Hexagonal Ni7Al2Sn2 from first principles

This crystal was derived from Ni7Al2Ge2 (P-6m2; itself made from Ni7Ga2Ge2 by substitution) by replacing Ge by Sn.

Structure relaxed by PBEsol in the program VASP. Relaxed separately: the machine-learned potential MACE-MPA-0.

Computing times, on virtual CPUs of a shared server
Method | k-points | One run
PBEsol (VASP) | 9×9×3 | 3.9 min on 1 CPU
r2SCAN (VASP) | 9×9×3 | 6.6 min on 2 CPUs
MACE-MPA-0 | n/a | under 1 s on 1 CPU
One run is the wall time to compute the 11-atom cell from scratch, at fixed geometry with those k-points, plus any analysis of its bands, orbitals and charges, which differs between methods.

A machine-learned potential finds that this structure, once disturbed, distorts and gains at least 23 meV per atom. The density of states is a broadened average over interpolated bands, and can be 20% or more from the value at the Fermi level itself. The properties listed below are for a state with no moment on Ni.

Property | Method and value
Formation energy (eV/atom) | PBEsol gives −0.307, MACE-MPA-0 gives −0.272
Volume per atom (Å³) | PBEsol gives 13.09, MACE-MPA-0 gives 13.63
Bulk modulus (GPa) | MACE-MPA-0 gives 139
Density of states within 0.4 eV of E_F (states/eV per atom) | PBEsol gives 0.56

It has no band gap in PBEsol, and the states at the Fermi level are mainly Ni d.

At 0 K, MACE-MPA-0 finds it unstable, with imaginary vibration in a supercell of 44 atoms (down to 39i cm⁻¹).

The crystal is hexagonal, P-6m2 (No. 187), with a = 4.111 Å, c = 9.837 Å. Its sites are Al 1e (2/3, 1/3, 0), 1f (2/3, 1/3, 1/2); Ni 2g (0, 0, 0.122), 2g (0, 0, 0.379), 2i (2/3, 1/3, 0.248), 1c (1/3, 2/3, 0); Sn 2h (1/3, 2/3, 0.273).